Relaxed structures: Li2CaGe

One point defect at a time was put into Li2CaGe: Li vacancy; Ge vacancy; Li interstitial. The perfect cell has 64 atoms. Its lattice was held, and the atoms relaxed.

A neutral Li vacancy in Li2CaGe (Fm-3m), 64-atom cell, relaxed in r2SCAN:
{"group": "I-43m", "cell": {"a": 13.178}, "sites": [["Ca", "8c", 0.1051, 0.1051, 0.8949], ["Ca", "24g", 0.1253, 0.371, 0.629], ["Ge", "8c", 0.1299, 0.1299, 0.1299], ["Ge", "24g", 0.124, 0.124, 0.6246], ["Li", "6b", 0, 0, 0.5], ["Li", "8c", 0.2384, 0.2384, 0.7616], ["Li", "12d", 0, 0.25, 0.5], ["Li", "12e", 0, 0, 0.2633], ["Li", "24g", 0.003, 0.2455, 0.7545]]}

A neutral Li vacancy in Li2CaGe (Fm-3m), 64-atom cell, relaxed in PBEsol:
{"group": "I-43m", "cell": {"a": 13.088}, "sites": [["Ca", "8c", 0.1051, 0.1051, 0.8949], ["Ca", "24g", 0.1253, 0.3712, 0.6288], ["Ge", "8c", 0.1301, 0.1301, 0.1301], ["Ge", "24g", 0.1241, 0.1241, 0.6243], ["Li", "6b", 0, 0, 0.5], ["Li", "8c", 0.2386, 0.2386, 0.7614], ["Li", "12d", 0, 0.25, 0.5], ["Li", "12e", 0, 0, 0.2628], ["Li", "24g", 0.0031, 0.2457, 0.7543]]}

A neutral Ge vacancy in Li2CaGe (Fm-3m), 64-atom cell, relaxed in r2SCAN:
{"group": "Im-3m", "cell": {"a": 13.178}, "sites": [["Ca", "8c", 0.25, 0.25, 0.25], ["Ca", "12d", 0, 0.25, 0.5], ["Ca", "12e", 0, 0, 0.2585], ["Ge", "6b", 0, 0, 0.5], ["Ge", "24h", 0, 0.2488, 0.2488], ["Li", "16f", 0.127, 0.127, 0.127], ["Li", "48k", 0.1239, 0.3735, 0.3735]]}

A neutral Ge vacancy in Li2CaGe (Fm-3m), 64-atom cell, relaxed in PBEsol:
{"group": "Im-3m", "cell": {"a": 13.088}, "sites": [["Ca", "8c", 0.25, 0.25, 0.25], ["Ca", "12d", 0, 0.25, 0.5], ["Ca", "12e", 0, 0, 0.2592], ["Ge", "6b", 0, 0, 0.5], ["Ge", "24h", 0, 0.2486, 0.2486], ["Li", "16f", 0.1267, 0.1267, 0.1267], ["Li", "48k", 0.1238, 0.3733, 0.3733]]}

A neutral Li interstitial in Li2CaGe (Fm-3m), 64-atom cell, relaxed in r2SCAN:
65
Lattice="6.5891 -6.5891 6.5891 6.5891 6.5891 -6.5891 6.5891 6.5891 6.5891" pbc="T T T"
Ca 6.588 3.305 -3.295
Ge 9.877 3.295 -3.295
Ca 9.696 6.414 -3.295
Li 4.945 1.664 -1.662
Li 8.24 1.662 -1.662
Li 11.531 1.664 -1.645
Li 8.174 4.893 -1.567
Li 11.529 5.003 -1.634
Li 8.285 8.246 -1.633
Li 11.524 11.473 -1.643
Li 11.523 8.243 -1.117
Ge 9.882 0.011 0
Ca 13.147 0.028 -0.003
Ge 6.605 3.323 -0.021
Ca 9.899 3.277 0.003
Ge 13.175 3.305 0
Ge 9.869 6.587 0.025
Ge 13.194 9.912 0.021
Li 4.934 1.654 1.117
Li 4.94 -1.586 1.634
Li 1.696 1.657 1.633
Li 8.167 1.652 1.642
Li 11.535 1.66 1.645
Li 4.935 4.884 1.643
Li 8.318 5.037 1.551
Li 8.226 -1.623 1.727
Li 11.534 -1.632 1.662
Li 11.522 4.943 1.66
Li 14.836 4.945 1.727
Li 11.534 8.253 1.662
Li 14.829 8.251 1.662
Ca 6.556 -3.294 3.295
Ge 9.878 -3.277 3.295
Ge 6.644 -0.054 3.295
Ca 9.898 0.05 3.295
Ge 13.166 0.006 3.295
Li 4.984 1.702 3.295
Ge 9.901 3.313 3.295
Ca 13.167 3.273 3.295
Ge 16.406 3.361 3.295
Ca 6.826 3.543 3.295
Ca 9.897 6.614 3.295
Ge 13.183 6.596 3.295
Li 8.226 -1.623 4.862
Li 11.534 -1.632 4.927
Li 8.167 1.652 4.947
Li 11.535 1.66 4.945
Li 11.522 4.943 4.929
Li 14.836 4.945 4.862
Li 8.318 5.037 5.038
Ca 9.788 -3.194 6.525
Ca 13.265 6.507 6.526
Ge 9.882 0.011 6.589
Ca 13.147 0.028 6.592
Ca 9.899 3.277 6.586
Ge 13.175 3.305 6.589
Ge 9.869 6.587 6.564
Ca 6.676 -0.082 6.652
Ca 16.377 3.395 6.653
Li 11.531 1.664 8.234
Li 14.815 1.65 8.249
Li 8.174 4.893 8.156
Ca 9.922 0.026 9.884
Ge 13.184 0.029 9.884
Li 14.815 1.65 11.519

A neutral Li interstitial in Li2CaGe (Fm-3m), 64-atom cell, relaxed in PBEsol:
65
Lattice="6.5439 -6.5439 6.5439 6.5439 6.5439 -6.5439 6.5439 6.5439 6.5439" pbc="T T T"
Ca 6.55 3.291 -3.272
Ge 9.807 3.274 -3.272
Ca 9.673 6.413 -3.272
Li 4.917 1.657 -1.646
Li 11.452 1.658 -1.633
Li 8.138 4.878 -1.573
Li 11.44 4.949 -1.618
Li 8.208 8.181 -1.619
Li 11.438 11.384 -1.643
Li 11.434 8.173 -1.121
Ge 9.811 0.008 0
Ca 13.048 0.014 -0.006
Ca 9.817 3.245 0.006
Ge 6.563 3.304 -0.014
Ge 13.084 3.281 0
Ge 9.801 6.542 0.027
Li 4.891 1.629 1.121
Li 8.274 5.014 1.533
Li 4.896 -1.594 1.618
Li 11.448 -1.628 1.649
Li 1.664 1.637 1.619
Li 8.1 1.635 1.642
Li 11.462 1.648 1.633
Li 4.894 4.841 1.643
Li 11.438 4.905 1.645
Li 11.461 8.201 1.646
Li 14.719 8.19 1.649
Li 8.175 -1.615 1.708
Li 14.732 4.915 1.708
Ca 6.517 -3.268 3.272
Ge 9.809 -3.259 3.272
Ge 6.587 -0.072 3.272
Ca 9.832 0.047 3.272
Ge 13.077 0.003 3.272
Li 5.022 1.764 3.272
Ge 9.838 3.287 3.272
Ca 13.079 3.258 3.272
Ge 16.274 3.329 3.272
Ca 6.816 3.556 3.272
Ge 13.088 6.55 3.272
Ca 9.837 6.578 3.272
Li 8.175 -1.615 4.836
Li 14.732 4.915 4.836
Li 11.448 -1.628 4.895
Li 8.1 1.635 4.901
Li 11.462 1.648 4.911
Li 11.438 4.905 4.899
Li 14.719 8.19 4.894
Li 8.274 5.014 5.01
Ca 9.72 -3.184 6.487
Ge 9.811 0.008 6.544
Ca 9.817 3.245 6.538
Ge 13.084 3.281 6.544
Ge 9.801 6.542 6.517
Ca 13.164 6.46 6.487
Ca 6.621 -0.084 6.601
Ca 13.048 0.014 6.55
Ge 6.563 3.304 6.558
Ca 16.264 3.36 6.6
Li 8.138 4.878 8.116
Li 14.708 1.636 8.189
Li 11.452 1.658 8.177
Ca 9.85 0.029 9.816
Ge 13.09 0.034 9.816
Li 14.708 1.636 11.443
